Relaxed structures: Mg2LaNi

Films of Mg2LaNi with (001) faces were cut to different thicknesses. Each has the bulk's composition, and bare surfaces. The in-plane lattice was held at the bulk's, and all atoms relaxed.

Mg2LaNi (Cmcm), relaxed in PBEsol (Quantum ESPRESSO):
{"group": "Cmcm", "cell": {"a": 4.17, "b": 10.043, "c": 8.242}, "sites": [["La", "4c", 0, 0.4404, 0.75], ["Mg", "8f", 0, 0.1547, 0.5555], ["Ni", "4c", 0, 0.2751, 0.25]]}

The (001) surface of Mg2LaNi (Cmcm), 4.1 Å film, relaxed in PBEsol (Quantum ESPRESSO):
4
Lattice="4.1758 0 0 -2.0879 5.0223 0 0 0 16.2074" pbc="T T F"
Mg 2.088 3.441 6.549
La 2.088 0.572 8.104
Ni 0 2.849 8.104
Mg 2.088 3.441 9.659

The (001) surface of Mg2LaNi (Cmcm), 8.2 Å film, relaxed in PBEsol (Quantum ESPRESSO):
8
Lattice="4.1758 0 0 -2.0879 5.0223 0 0 0 20.3312" pbc="T T F"
Mg 2.088 3.367 6.585
La 2.088 0.564 8.139
Ni 0 2.754 8.091
Mg 2.088 3.473 9.723
Mg 0 1.549 10.608
Ni 2.088 2.268 12.241
La 0 4.458 12.192
Mg 0 1.655 13.746

The (001) surface of Mg2LaNi (Cmcm), 12.4 Å film, relaxed in PBEsol (Quantum ESPRESSO):
12
Lattice="4.1758 0 0 -2.0879 5.0223 0 0 0 24.4551" pbc="T T F"
Mg 2.088 3.397 6.567
Ni 0 2.774 8.065
La 2.088 0.596 8.153
Mg 2.088 3.49 9.724
Mg 0 1.573 10.612
Ni 2.088 2.271 12.228
La 0 4.461 12.228
Mg 0 1.573 13.843
Mg 2.088 3.49 14.731
La 2.088 0.596 16.302
Ni 0 2.774 16.39
Mg 2.088 3.397 17.888

The (001) surface of Mg2LaNi (Cmcm), 16.5 Å film, relaxed in PBEsol (Quantum ESPRESSO):
16
Lattice="4.1758 0 0 -2.0879 5.0223 0 0 0 28.5789" pbc="T T F"
Mg 2.088 3.373 6.558
La 2.088 0.575 8.141
Ni 0 2.743 8.054
Mg 2.088 3.463 9.717
Mg 0 1.544 10.608
Ni 2.088 2.253 12.203
La 0 4.434 12.255
Mg 0 1.559 13.839
Mg 2.088 3.464 14.739
La 2.088 0.588 16.323
Ni 0 2.769 16.376
Mg 2.088 3.478 17.971
Mg 0 1.559 18.862
La 0 4.447 20.438
Ni 2.088 2.279 20.524
Mg 0 1.65 22.021
